Relaxed structures: MgGeN2

Hydrostatic pressure was applied to MgGeN2. The atoms and the lattice relaxed at each pressure.

MgGeN2 (P3m1), at 2 GPa, relaxed in PBEsol (VASP) (doubtful):
{"group": "P3m1", "cell": {"a": 3.194, "c": 5.345}, "sites": [["Ge", "1a", 0, 0, 0.473], ["Mg", "1b", "1/3", "2/3", 0.0106], ["N", "1a", 0, 0, 0.1447], ["N", "1b", "1/3", "2/3", 0.6117]]}

MgGeN2 (P3m1), at 4 GPa, relaxed in PBEsol (VASP) (doubtful):
{"group": "P3m1", "cell": {"a": 3.18, "c": 5.321}, "sites": [["Ge", "1a", 0, 0, 0.4734], ["Mg", "1b", "1/3", "2/3", 0.01], ["N", "1a", 0, 0, 0.1444], ["N", "1b", "1/3", "2/3", 0.6122]]}

MgGeN2 (P3m1), at 6 GPa, relaxed in PBEsol (VASP) (doubtful):
{"group": "P3m1", "cell": {"a": 3.167, "c": 5.299}, "sites": [["Ge", "1a", 0, 0, 0.4738], ["Mg", "1b", "1/3", "2/3", 0.0094], ["N", "1a", 0, 0, 0.1441], ["N", "1b", "1/3", "2/3", 0.6126]]}

MgGeN2 (P3m1), at 8 GPa, relaxed in PBEsol (VASP) (doubtful):
{"group": "P3m1", "cell": {"a": 3.155, "c": 5.279}, "sites": [["Ge", "1a", 0, 0, 0.4742], ["Mg", "1b", "1/3", "2/3", 0.009], ["N", "1a", 0, 0, 0.1438], ["N", "1b", "1/3", "2/3", 0.613]]}
